Relaxed structures: LaPdGa2Al4

One point defect at a time was put into LaPdGa2Al4: Ga-on-Al antisite; Ga vacancy. The perfect cell has 32 atoms. Its lattice was held, and the atoms relaxed.

A neutral Ga-on-Al antisite in LaPdGa2Al4 (P4/mmm), 32-atom cell, relaxed in r2SCAN (VASP):
32
Lattice="0 8.558 0 -8.558 0 0 4.279 4.279 8.2237" pbc="T T T"
La 0 0.003 0.007
La -4.279 4.28 0.004
La 0 4.276 0.007
La -4.279 8.557 0.004
Ga -6.405 2.14 1.227
Ga -2.153 2.14 1.227
Ga -6.417 6.419 1.218
Ga -2.141 6.419 1.218
Al -4.279 2.14 2.737
Ga 0 2.14 2.675
Al -6.412 4.288 2.727
Al -2.146 4.288 2.727
Al -4.279 6.419 2.725
Al 0 6.419 2.713
Al -6.412 8.549 2.727
Al -2.146 8.549 2.727
Pd -4.279 4.28 4.118
Pd 0 4.293 4.11
Pd 0 8.544 4.11
Pd -4.279 8.557 4.118
Al -2.138 4.281 5.504
Al 2.138 4.281 5.504
Al -4.279 6.419 5.508
Al 0 6.419 5.496
Al -2.138 8.556 5.504
Al 2.138 8.556 5.504
Al -4.279 10.698 5.508
Al 0 10.698 5.469
Ga -2.138 6.419 7.005
Ga 2.138 6.419 7.005
Ga -2.134 10.698 6.997
Ga 2.134 10.698 6.997

A neutral Ga-on-Al antisite in LaPdGa2Al4 (P4/mmm), 32-atom cell, relaxed in PBEsol (VASP):
32
Lattice="0 8.5192 0 -8.5192 0 0 4.2596 4.2596 8.1815" pbc="T T T"
La 0 0.004 0.006
La -4.26 4.26 0.007
La 0 4.256 0.006
La -4.26 8.519 0.007
Ga -6.379 2.13 1.213
Ga -2.14 2.13 1.213
Ga -6.389 6.389 1.204
Ga -2.131 6.389 1.204
Al -4.26 2.13 2.713
Ga 0 2.13 2.656
Al -6.385 4.267 2.705
Al -2.134 4.267 2.705
Al -4.26 6.389 2.703
Al 0 6.389 2.691
Al -6.385 8.512 2.705
Al -2.134 8.512 2.705
Pd -4.26 4.261 4.094
Pd 0 4.271 4.089
Pd -4.26 8.518 4.094
Pd 0 8.507 4.089
Al -2.129 4.262 5.484
Al 2.129 4.262 5.484
Al -4.26 6.389 5.487
Al 0 6.389 5.476
Al -2.129 8.517 5.484
Al 2.129 8.517 5.484
Al -4.26 10.649 5.488
Al 0 10.649 5.45
Ga -2.129 6.389 6.977
Ga 2.129 6.389 6.977
Ga -2.124 10.649 6.97
Ga 2.124 10.649 6.97

A neutral Ga vacancy in LaPdGa2Al4 (P4/mmm), 32-atom cell, relaxed in r2SCAN (VASP):
{"group": "I4mm", "cell": {"a": 8.558, "c": 16.447}, "sites": [["Al", "8d", 0, 0.2369, 0.4123], ["Al", "8d", 0, 0.2429, 0.0847], ["Al", "8d", 0, 0.2504, 0.9162], ["Al", "8d", 0, 0.2515, 0.5834], ["Ga", "2a", 0, 0, 0.1877], ["Ga", "2a", 0, 0, 0.6762], ["Ga", "2a", 0, 0, 0.8247], ["Ga", "4b", 0, 0.5, 0.1753], ["Ga", "4b", 0, 0.5, 0.3252], ["La", "8c", 0.2491, 0.2491, 0.7504], ["Pd", "8c", 0.2492, 0.2492, 0.4995]]}

A neutral Ga vacancy in LaPdGa2Al4 (P4/mmm), 32-atom cell, relaxed in PBEsol (VASP):
{"group": "I4mm", "cell": {"a": 8.519, "c": 16.363}, "sites": [["Al", "8d", 0, 0.2352, 0.4102], ["Al", "8d", 0, 0.2413, 0.0863], ["Al", "8d", 0, 0.2508, 0.9158], ["Al", "8d", 0, 0.2517, 0.5834], ["Ga", "2a", 0, 0, 0.1949], ["Ga", "2a", 0, 0, 0.6762], ["Ga", "2a", 0, 0, 0.8242], ["Ga", "4b", 0, 0.5, 0.1756], ["Ga", "4b", 0, 0.5, 0.3245], ["La", "8c", 0.248, 0.248, 0.75], ["Pd", "8c", 0.2494, 0.2494, 0.4995]]}
